Relaxed structures: Zn6SSe5

In Zn6SSe5, one Zn atom in 24 (site 3 of 4) was replaced by Fe, Cd or In. All runs used one cell of 48 atoms, in which the atoms and the lattice relaxed.

Zn6SSe5 (Pmm2), relaxed in r2SCAN:
{"group": "Pmm2", "cell": {"a": 3.973, "b": 11.93, "c": 5.614}, "sites": [["S", "1a", 0, 0, 0.2503], ["Se", "1d", 0.5, 0.5, 0.751], ["Se", "2g", 0, 0.3301, 0.2496], ["Se", "2h", 0.5, 0.1624, 0.7493], ["Zn", "1b", 0, 0.5, 0.0038], ["Zn", "1c", 0.5, 0, 0.4812], ["Zn", "2g", 0, 0.1591, 0.0046], ["Zn", "2h", 0.5, 0.3317, 0.5033]]}

Zn6SSe5 (Pmm2), relaxed in PBEsol:
{"group": "Pmm2", "cell": {"a": 3.95, "b": 11.863, "c": 5.582}, "sites": [["S", "1a", 0, 0, 0.2506], ["Se", "1d", 0.5, 0.5, 0.751], ["Se", "2g", 0, 0.33, 0.2494], ["Se", "2h", 0.5, 0.1623, 0.7493], ["Zn", "1b", 0, 0.5, 0.004], ["Zn", "1c", 0.5, 0, 0.4806], ["Zn", "2g", 0, 0.1588, 0.0047], ["Zn", "2h", 0.5, 0.3316, 0.5034]]}

Zn6SSe5 (Pmm2), relaxed in HISS:
{"group": "Pmm2", "cell": {"a": 3.971, "b": 11.923, "c": 5.615}, "sites": [["S", "1a", 0, 0, 0.2499], ["Se", "1d", 0.5, 0.5, 0.751], ["Se", "2g", 0, 0.3302, 0.2497], ["Se", "2h", 0.5, 0.1624, 0.7492], ["Zn", "1b", 0, 0.5, 0.0039], ["Zn", "1c", 0.5, 0, 0.4814], ["Zn", "2g", 0, 0.1593, 0.0046], ["Zn", "2h", 0.5, 0.3317, 0.5035]]}

Fe substituting for Zn (site 3 of 4) in Zn6SSe5 (Pmm2), 1 in 24, spin-polarized, relaxed in r2SCAN:
48
Lattice="-7.94 0 -5.6255 7.94 0 -5.6255 0 -11.9225 0" pbc="T T T"
Zn 0.002 -10.025 -11.222
Zn -0.005 -5.963 -11.24
Zn -0.006 -1.895 -11.235
Se 0.007 -3.935 -9.864
Se 0.002 -7.984 -9.848
S 0.002 -0.002 -9.844
Zn -1.981 -11.92 -8.544
Zn 1.985 -0.006 -8.542
Zn -1.981 -7.971 -8.419
Zn 1.985 -7.965 -8.417
Zn -1.977 -3.955 -8.422
Fe 1.985 -3.953 -8.42
Se -1.985 -9.987 -7.032
Se 1.985 -9.988 -7.036
Se -5.955 -5.963 -7.03
Se -1.978 -5.962 -7.032
Se 1.985 -5.957 -7.013
Se 5.948 -5.962 -7.032
Se -1.978 -1.935 -7.041
Se 1.985 -1.941 -7.02
Zn -3.972 -10.025 -5.597
Zn 0 -10.026 -5.598
Zn 3.97 -10.026 -5.598
Zn -3.965 -5.963 -5.614
Zn -0.002 -5.966 -5.596
Zn 3.972 -5.966 -5.596
Zn -3.964 -1.895 -5.61
Zn -0.002 -1.891 -5.592
Zn 3.972 -1.891 -5.592
S -0.002 -11.918 -4.212
S 3.972 -11.918 -4.212
Se -3.972 -7.984 -4.222
Se -0.002 -7.991 -4.217
Se 3.972 -7.991 -4.217
Se -3.977 -3.935 -4.238
Se -0.005 -3.936 -4.219
Se 3.975 -3.936 -4.219
S -3.972 -0.002 -4.218
Zn -1.989 -11.92 -2.918
Zn 1.985 -11.92 -2.918
Zn -1.989 -7.971 -2.794
Zn 1.985 -7.97 -2.793
Zn -1.993 -3.955 -2.797
Zn 1.985 -3.954 -2.795
Se -1.985 -9.987 -1.407
Se 1.985 -9.986 -1.408
Se -1.992 -1.935 -1.415
Se 1.985 -1.935 -1.414

Fe substituting for Zn (site 3 of 4) in Zn6SSe5 (Pmm2), 1 in 24, spin-polarized, relaxed in PBEsol:
48
Lattice="-7.896 -0.0001 -5.5812 7.896 -0.0001 -5.5812 0 -11.856 -0.0003" pbc="T T T"
Zn 0.001 -9.973 -11.133
Zn -0.002 -5.925 -11.138
Zn -0.002 -1.887 -11.135
Se 0 -7.942 -9.768
Se 0.022 -3.912 -9.755
S 0 -0.003 -9.762
Zn -1.975 -0.001 -8.48
Zn 1.974 -0.008 -8.476
Zn -1.976 -7.923 -8.353
Zn -1.972 -3.932 -8.356
Fe 1.974 -3.928 -8.361
Zn 1.974 -7.92 -8.346
Se -1.976 -9.932 -6.981
Se 1.974 -9.935 -6.981
Se -5.922 -5.927 -6.969
Se -1.973 -5.927 -6.971
Se 1.974 -5.9 -6.991
Se 5.921 -5.927 -6.971
Se 1.974 -1.952 -6.994
Se -1.973 -1.926 -6.98
Zn -3.949 -9.973 -5.552
Zn -0.001 -9.973 -5.556
Zn 3.949 -9.973 -5.556
Zn -3.946 -5.925 -5.557
Zn 0.006 -5.928 -5.563
Zn 3.942 -5.928 -5.563
Zn -3.946 -1.887 -5.553
Zn 0.004 -1.882 -5.557
Zn 3.944 -1.882 -5.557
Se -3.948 -7.942 -4.187
Se 0.002 -7.943 -4.191
Se 3.946 -7.943 -4.191
Se -3.97 -3.912 -4.174
Se 0 -3.913 -4.191
Se 3.948 -3.913 -4.191
S -3.948 -0.003 -4.181
S 0.002 0 -4.183
S 3.946 0 -4.183
Zn -1.973 -0.001 -2.899
Zn 1.974 0 -2.897
Zn -1.972 -7.923 -2.772
Zn 1.974 -7.924 -2.77
Zn -1.976 -3.932 -2.775
Zn 1.974 -3.932 -2.771
Se -1.972 -9.932 -1.399
Se 1.974 -9.932 -1.398
Se -1.975 -1.926 -1.399
Se 1.974 -1.925 -1.397

Fe substituting for Zn (site 3 of 4) in Zn6SSe5 (Pmm2), 1 in 24, spin-polarized, relaxed in HISS:
48
Lattice="-7.94 0.0002 -5.6318 7.94 0.0002 -5.6318 0 -11.9231 0.0004" pbc="T T T"
Zn -0.008 -1.891 -11.255
Zn 0.002 -10.023 -11.236
Se 0.003 -7.984 -9.86
Se -0.016 -3.936 -9.897
S 0.004 -0.001 -9.859
Zn -1.977 -11.918 -8.55
Zn 1.985 0 -8.55
Zn -1.977 -7.974 -8.427
Zn 1.985 -7.97 -8.427
Zn -1.98 -3.955 -8.43
Fe 1.985 -3.956 -8.431
Se -1.974 -1.933 -7.052
Se -1.983 -9.987 -7.038
Se 1.985 -9.987 -7.041
Se 5.953 -9.987 -7.038
Se -1.973 -5.965 -7.043
Se 1.985 -5.982 -6.999
Se 5.943 -5.965 -7.043
Se 1.985 -1.918 -7.009
Zn -3.972 -10.023 -5.604
Zn 0.001 -10.024 -5.602
Zn 3.969 -10.024 -5.602
Zn -3.961 -5.968 -5.628
Zn -0.006 -5.971 -5.594
Zn 3.976 -5.971 -5.594
Zn 7.931 -5.968 -5.628
Zn -3.962 -1.891 -5.624
Zn -0.005 -1.89 -5.591
Zn 3.975 -1.89 -5.591
Se -3.954 -3.936 -4.265
S -0.005 -11.916 -4.214
S 3.975 -11.916 -4.214
Se -3.973 -7.984 -4.228
Se -0.005 -7.993 -4.215
Se 3.975 -7.993 -4.215
Se -0.004 -3.937 -4.222
Se 3.974 -3.937 -4.222
S -3.974 -0.001 -4.227
Zn -1.993 -11.918 -2.919
Zn 1.985 -11.92 -2.919
Zn -1.993 -7.974 -2.795
Zn 1.985 -7.971 -2.795
Zn -1.99 -3.955 -2.798
Zn 1.985 -3.955 -2.797
Se 1.985 -9.986 -1.41
Se 1.985 -5.964 -1.409
Se -1.996 -1.933 -1.421
Se 1.985 -1.933 -1.418

Fe substituting for Zn (site 3 of 4) in Zn6SSe5 (Pmm2), 1 in 24, spin-polarized, relaxed in HSE06:
48
Lattice="-7.99 0.0001 -5.6665 7.99 0.0001 -5.6665 0 -12.0011 0.0002" pbc="T T T"
Zn 0.002 -10.089 -11.304
Zn -0.007 -6.004 -11.327
Zn -0.007 -1.905 -11.322
Se 0.003 -8.036 -9.92
Se -0.004 -3.961 -9.95
S 0.003 -0.002 -9.918
Zn -1.991 -11.997 -8.602
Zn 1.997 -0.004 -8.601
Zn -1.991 -8.025 -8.48
Zn 1.997 -8.018 -8.478
Zn -1.989 -3.981 -8.483
Fe 1.997 -3.98 -8.483
Se -1.996 -10.052 -7.083
Se 1.997 -10.052 -7.086
Se 5.991 -10.052 -7.083
Se -1.988 -6.003 -7.085
Se 1.997 -6.008 -7.051
Se 5.983 -6.003 -7.085
Se -1.988 -1.947 -7.094
Se 1.997 -1.943 -7.06
Zn -3.988 -6.005 -5.66
Zn -3.988 -1.905 -5.655
Zn -3.997 -10.09 -5.638
Zn 0 -10.09 -5.638
Zn 3.995 -10.09 -5.638
Zn -0.004 -6.008 -5.632
Zn 3.999 -6.008 -5.632
Zn -0.003 -1.904 -5.629
Zn 3.998 -1.904 -5.629
Se -3.998 -8.036 -4.254
Se -3.991 -3.961 -4.283
S -3.998 -0.002 -4.251
S -0.004 -11.995 -4.242
S 3.999 -11.995 -4.242
Se -0.004 -8.045 -4.244
Se 3.999 -8.045 -4.244
Se -0.006 -3.962 -4.248
Se 4.001 -3.962 -4.248
Zn -2.004 -11.997 -2.936
Zn 1.997 -11.998 -2.936
Zn -2.004 -8.025 -2.813
Zn 1.997 -8.023 -2.814
Zn -2.006 -3.981 -2.816
Zn 1.997 -3.981 -2.816
Se 1.997 -10.051 -1.419
Se 1.997 -6.003 -1.417
Se -2.007 -1.947 -1.428
Se 1.997 -1.947 -1.427

Cd substituting for Zn (site 3 of 4) in Zn6SSe5 (Pmm2), 1 in 24, relaxed in r2SCAN:
48
Lattice="-7.9725 0.0006 -5.6299 7.9725 0.0006 -5.6299 0 -11.9794 0.0012" pbc="T T T"
Zn 0.001 -10.071 -11.241
Se -0.119 -3.952 -9.955
S 0.007 -11.973 -9.861
Se 0.007 -8.026 -9.866
Zn 1.993 -11.952 -8.554
Zn -1.972 -11.965 -8.548
Zn -1.97 -8.021 -8.423
Zn 1.993 -8.035 -8.432
Zn -2.022 -3.972 -8.43
Cd 1.993 -3.981 -8.423
Se -1.969 -5.998 -7.052
Se 5.956 -5.998 -7.052
Se -1.971 -1.936 -7.06
Se -1.981 -10.034 -7.029
Se 1.993 -10.032 -7.029
Se 5.967 -10.034 -7.029
Se -5.979 -5.989 -7.033
Se 1.993 -1.825 -6.956
Se 1.993 -6.116 -6.937
Zn -3.987 -10.071 -5.611
Zn 0.004 -10.074 -5.589
Zn 3.982 -10.074 -5.589
Zn -3.964 -6.011 -5.644
Zn -0.021 -6.012 -5.572
Zn 4.007 -6.012 -5.572
Zn -3.966 -1.88 -5.638
Zn -0.018 -1.883 -5.572
Zn 4.004 -1.883 -5.572
Zn 7.952 -1.88 -5.638
Se -3.867 -3.952 -4.325
S -3.993 -11.974 -4.231
S -0.013 -11.965 -4.193
S 3.999 -11.965 -4.193
Se -3.993 -8.026 -4.236
Se -0.013 -8.04 -4.196
Se 4 -8.04 -4.196
Se 0.018 -3.953 -4.227
Se 3.968 -3.953 -4.227
Zn -2.015 -11.965 -2.918
Zn 1.993 -11.977 -2.914
Zn -2.016 -8.022 -2.793
Zn 1.993 -8.006 -2.791
Zn -1.964 -3.972 -2.8
Zn 1.993 -3.972 -2.791
Se 1.993 -10.033 -1.411
Se -2.015 -1.936 -1.43
Se 1.993 -1.942 -1.413
Zn -0.022 -6.011 -0.014

Cd substituting for Zn (site 3 of 4) in Zn6SSe5 (Pmm2), 1 in 24, relaxed in PBEsol:
48
Lattice="-7.9246 0.0014 -5.5983 7.9246 0.0014 -5.5983 0 -11.9071 0.0031" pbc="T T T"
Zn 0.001 -10.012 -11.175
Se -0.118 -3.923 -9.897
S 0.007 -11.899 -9.801
Se 0.007 -7.979 -9.81
Zn -1.961 -11.891 -8.503
Zn 1.981 -11.88 -8.511
Zn -1.958 -7.973 -8.374
Zn 1.981 -7.986 -8.382
Cd 1.981 -3.954 -8.376
Zn -2.009 -3.946 -8.379
Se -1.97 -9.976 -6.988
Se 1.981 -9.976 -6.988
Se 5.932 -9.976 -6.988
Se -5.943 -5.952 -6.992
Se -1.958 -5.961 -7.01
Se 5.92 -5.961 -7.01
Se -1.96 -1.92 -7.02
Se 1.981 -6.075 -6.898
Se 1.981 -1.81 -6.918
Zn -3.963 -10.014 -5.577
Zn 0.004 -10.016 -5.555
Zn 3.958 -10.016 -5.555
Zn -3.941 -5.974 -5.609
Zn 7.904 -5.974 -5.609
Zn -3.943 -1.864 -5.604
Zn 7.905 -1.864 -5.604
Zn -0.021 -5.974 -5.538
Zn 3.984 -5.974 -5.538
Zn -0.018 -1.868 -5.54
Zn 3.981 -1.868 -5.54
Se -3.844 -3.925 -4.299
S -3.969 -11.901 -4.203
S -0.012 -11.891 -4.166
S 3.974 -11.891 -4.166
Se -3.969 -7.98 -4.211
Se -0.013 -7.993 -4.172
Se 3.976 -7.993 -4.172
Se 0.017 -3.926 -4.204
Se 3.946 -3.926 -4.204
Zn -2.002 -11.893 -2.905
Zn 1.981 -11.905 -2.901
Zn -2.004 -7.974 -2.776
Zn 1.981 -7.958 -2.774
Zn -1.953 -3.947 -2.781
Zn 1.981 -3.947 -2.775
Se 1.981 -9.975 -1.403
Se -2.002 -1.921 -1.422
Se 1.981 -1.928 -1.405

Cd substituting for Zn (site 3 of 4) in Zn6SSe5 (Pmm2), 1 in 24, relaxed in HISS:
48
Lattice="-7.9678 0.0006 -5.6292 7.9678 0.0006 -5.6292 0 -11.9673 0.0012" pbc="T T T"
Zn 0 -10.058 -11.239
S 0.006 -11.961 -9.86
Se 0.006 -8.017 -9.863
Se -0.112 -3.948 -9.946
Zn 1.992 -11.94 -8.552
Zn -1.973 -11.954 -8.545
Zn -1.971 -8.01 -8.421
Zn 1.992 -8.026 -8.428
Zn -2.019 -3.968 -8.428
Cd 1.992 -3.976 -8.421
Se -1.972 -1.935 -7.058
Se -1.981 -10.023 -7.031
Se 1.992 -10.023 -7.029
Se 5.965 -10.023 -7.031
Se -5.976 -5.983 -7.032
Se -1.97 -5.991 -7.048
Se 5.954 -5.991 -7.048
Se 1.992 -1.828 -6.961
Se 1.992 -6.102 -6.943
Zn -3.984 -10.059 -5.61
Zn 0.003 -10.061 -5.59
Zn 3.981 -10.061 -5.59
Zn -3.964 -6.003 -5.64
Zn -0.019 -6.005 -5.573
Zn 4.003 -6.005 -5.573
Zn 7.947 -6.003 -5.64
Zn -3.965 -1.883 -5.635
Zn -0.016 -1.885 -5.574
Zn 4 -1.885 -5.574
Zn 7.949 -1.883 -5.635
Se -3.872 -3.949 -4.317
S -3.989 -11.962 -4.231
S -0.011 -11.953 -4.197
S 3.995 -11.953 -4.197
Se -3.99 -8.018 -4.234
Se -0.012 -8.031 -4.197
Se 3.996 -8.031 -4.197
Se 0.016 -3.95 -4.227
Se 3.968 -3.95 -4.227
Zn -2.01 -11.955 -2.916
Zn 1.992 -11.965 -2.911
Zn -2.012 -8.011 -2.792
Zn 1.992 -7.997 -2.79
Zn -1.965 -3.969 -2.799
Zn 1.992 -3.969 -2.792
Se 1.992 -10.022 -1.412
Se -2.012 -1.936 -1.429
Se 1.992 -1.942 -1.414

Cd substituting for Zn (site 3 of 4) in Zn6SSe5 (Pmm2), 1 in 24, relaxed in HSE06:
48
Lattice="-8.0248 0 -5.665 8.0248 0 -5.665 0 -12.0444 0" pbc="T T T"
Zn 0 -10.125 -11.311
Se -0.111 -3.976 -10.008
S 0.007 -12.04 -9.924
Se 0.005 -8.069 -9.926
Zn -1.987 -12.032 -8.6
Zn 2.006 -12.018 -8.606
Zn -1.986 -8.063 -8.477
Zn 2.006 -8.077 -8.484
Zn -2.034 -3.994 -8.482
Cd 2.006 -4.003 -8.476
Se -1.995 -10.088 -7.074
Se 2.006 -10.085 -7.072
Se 6.007 -10.088 -7.074
Se -6.019 -6.023 -7.079
Se -1.985 -6.031 -7.094
Se 5.997 -6.031 -7.094
Se -1.986 -1.949 -7.102
Se 2.006 -6.141 -6.989
Se 2.006 -1.846 -7.007
Zn -3.992 -6.042 -5.678
Zn -3.994 -1.895 -5.671
Zn 8.006 -1.895 -5.671
Zn -4.013 -10.125 -5.646
Zn 0.003 -10.127 -5.627
Zn 4.009 -10.127 -5.627
Zn -0.019 -6.043 -5.612
Zn 4.031 -6.043 -5.612
Zn -0.016 -1.897 -5.611
Zn 4.028 -1.897 -5.611
S -4.019 -12.04 -4.259
Se -4.018 -8.069 -4.261
Se -3.901 -3.976 -4.343
Se 0.016 -3.977 -4.253
Se 3.996 -3.977 -4.253
S -0.012 -12.032 -4.224
S 4.024 -12.032 -4.224
Se -0.011 -8.082 -4.226
Se 4.023 -8.082 -4.226
Zn -2.026 -12.032 -2.935
Zn 2.006 -12.042 -2.931
Zn -2.026 -8.063 -2.812
Zn 2.006 -8.05 -2.809
Zn -1.979 -3.994 -2.817
Zn 2.006 -3.994 -2.81
Se 2.006 -10.088 -1.419
Se 2.006 -1.953 -1.422
Se -2.026 -1.949 -1.437
Zn -0.02 -6.042 -0.013

In substituting for Zn (site 3 of 4) in Zn6SSe5 (Pmm2), 1 in 24, relaxed in r2SCAN:
48
Lattice="-7.9806 0.0013 -5.6468 7.9806 0.0013 -5.6468 0 -12.0323 0.0028" pbc="T T T"
Zn -0.003 -10.111 -11.286
Se -0.14 -3.966 -10.023
S 0.01 -12.019 -9.904
Se 0.008 -8.063 -9.907
Zn -1.959 -12.007 -8.568
Zn 1.995 -11.965 -8.6
Zn 1.995 -8.114 -8.472
Zn -2.029 -3.988 -8.456
Zn -1.957 -8.065 -8.442
In 1.995 -3.997 -8.376
Se -1.96 -6.026 -7.083
Se -1.962 -1.94 -7.093
Se -1.97 -10.078 -7.044
Se 1.995 -10.081 -7.036
Se 5.96 -10.078 -7.044
Se 1.995 -6.247 -6.913
Se 1.995 -1.729 -6.934
Zn -3.963 -6.052 -5.681
Zn -3.965 -1.87 -5.677
Zn -3.987 -10.113 -5.639
Zn 0.004 -10.119 -5.592
Zn 3.986 -10.119 -5.592
Zn -0.037 -6.056 -5.565
Zn 4.027 -6.056 -5.565
Zn -0.035 -1.874 -5.565
Zn 4.025 -1.874 -5.565
Se -3.851 -3.967 -4.376
S -4 -12.021 -4.257
Se -3.999 -8.064 -4.26
S -0.025 -12.008 -4.187
S 4.015 -12.008 -4.187
Se -0.025 -8.085 -4.189
Se 4.015 -8.085 -4.189
Se 0.02 -3.971 -4.246
Se 3.97 -3.971 -4.246
Zn -2.032 -12.008 -2.922
Zn 1.995 -12.026 -2.921
Zn -2.033 -8.066 -2.795
Zn 1.995 -8.043 -2.798
Zn -1.961 -3.989 -2.809
Zn 1.995 -3.989 -2.803
Se 1.995 -10.076 -1.42
Se -2.03 -6.027 -1.437
Se 1.995 -6.016 -1.417
Se 1.995 -1.95 -1.428
Se -2.029 -1.942 -1.446
Zn -0.027 -6.053 -0.035
Zn -0.025 -1.871 -0.03

In substituting for Zn (site 3 of 4) in Zn6SSe5 (Pmm2), 1 in 24, relaxed in PBEsol:
48
Lattice="-7.9358 0.0012 -5.6165 7.9358 0.0012 -5.6165 0 -11.9563 0.0026" pbc="T T T"
Zn -0.001 -10.05 -11.227
Se -0.143 -3.94 -9.967
Se 0.008 -8.015 -9.852
S 0.009 -11.943 -9.849
Zn 1.984 -11.893 -8.56
Zn -1.95 -11.931 -8.527
Zn 1.984 -8.06 -8.427
Zn -1.95 -8.015 -8.398
Zn -2.02 -3.962 -8.4
In 1.984 -3.971 -8.353
Se -1.953 -1.925 -7.052
Se -1.961 -10.016 -7.007
Se 1.984 -10.021 -6.998
Se 5.928 -10.016 -7.007
Se -1.952 -5.989 -7.043
Se 1.984 -6.187 -6.883
Se 1.984 -1.736 -6.905
Zn -3.966 -10.051 -5.61
Zn 0.003 -10.058 -5.563
Zn 3.964 -10.058 -5.563
Zn -3.944 -6.019 -5.647
Zn -3.945 -1.851 -5.644
Zn -0.039 -6.012 -5.534
Zn 4.007 -6.012 -5.534
Zn -0.037 -1.865 -5.534
Zn 4.005 -1.865 -5.534
Se -3.825 -3.941 -4.35
S -3.977 -11.944 -4.232
S -0.022 -11.934 -4.167
S 3.99 -11.934 -4.167
Se -3.976 -8.017 -4.236
Se -0.022 -8.034 -4.172
Se 3.99 -8.034 -4.172
Se 0.018 -3.944 -4.219
Se 3.949 -3.944 -4.219
Zn 1.984 -11.95 -2.911
Zn -2.018 -11.932 -2.911
Zn -2.018 -8.016 -2.781
Zn 1.984 -7.992 -2.785
Zn -1.948 -3.964 -2.784
Zn 1.984 -3.964 -2.785
Se 1.984 -10.014 -1.415
Se -2.016 -5.991 -1.426
Se 1.984 -5.978 -1.408
Se -2.015 -1.927 -1.435
Se 1.984 -1.936 -1.419
Zn -0.024 -6.02 -0.031
Zn -0.023 -1.853 -0.028

In substituting for Zn (site 3 of 4) in Zn6SSe5 (Pmm2), 1 in 24, relaxed in HSE06:
48
Lattice="-8.0331 0.0012 -5.6836 8.0331 0.0012 -5.6836 0 -12.1013 0.0026" pbc="T T T"
Zn -0.002 -10.168 -11.357
Se -0.135 -3.99 -10.075
S 0.009 -12.089 -9.966
Se 0.008 -8.109 -9.967
Zn 2.008 -12.039 -8.651
Zn -1.976 -12.077 -8.623
Zn 2.008 -8.154 -8.522
Zn -1.976 -8.109 -8.499
Zn -2.047 -4.011 -8.505
In 2.008 -4.019 -8.459
Se -1.987 -10.135 -7.093
Se 2.008 -10.139 -7.083
Se 6.004 -10.135 -7.093
Se -1.977 -6.061 -7.126
Se -1.978 -1.952 -7.136
Se 2.008 -6.247 -6.976
Se 2.008 -1.773 -6.996
Zn -4.015 -10.169 -5.674
Zn -3.991 -6.09 -5.715
Zn -3.993 -1.881 -5.711
Zn 0.002 -10.175 -5.632
Zn 4.014 -10.175 -5.632
Zn -0.036 -6.087 -5.605
Zn 4.053 -6.087 -5.605
Zn -0.034 -1.89 -5.604
Zn 4.051 -1.89 -5.604
Se -3.882 -3.991 -4.392
S -4.026 -12.09 -4.282
Se -4.025 -8.11 -4.283
Se 0.019 -3.994 -4.272
Se 3.997 -3.994 -4.272
S -0.021 -12.079 -4.221
S 4.038 -12.079 -4.221
Se -0.021 -8.129 -4.223
Se 4.037 -8.129 -4.223
Zn -2.04 -12.078 -2.939
Zn 2.008 -12.095 -2.938
Zn -2.041 -8.11 -2.816
Zn 2.008 -8.09 -2.817
Zn -1.97 -4.012 -2.821
Zn 2.008 -4.013 -2.82
Se -2.038 -1.953 -1.452
Se 2.008 -10.134 -1.429
Se -2.04 -6.062 -1.442
Se 2.008 -6.051 -1.424
Se 2.008 -1.962 -1.435
Zn -0.025 -6.091 -0.031
Zn -0.024 -1.882 -0.027
